Relaxed structures: MgCuO2

Films of MgCuO2 with (001) faces were cut to different thicknesses. Each has the bulk's composition, and bare surfaces. The in-plane lattice was held at the bulk's, and all atoms relaxed.

The (001) surface of MgCuO2 (I41/amd), 6.8 Å film, relaxed in LDA (VASP):
12
Lattice="3.9992 0 0 0 3.9992 0 0 0 17.7723" pbc="T T F"
Cu 2 0 6.562
O 2 2 6.629
O 0 0 6.687
Mg 0 2 6.72
O 0 2 8.774
Mg 0 0 8.886
Cu 2 2 8.886
O 2 0 8.998
O 0 0 11.086
Mg 2 0 11.052
O 2 2 11.144
Cu 0 2 11.21
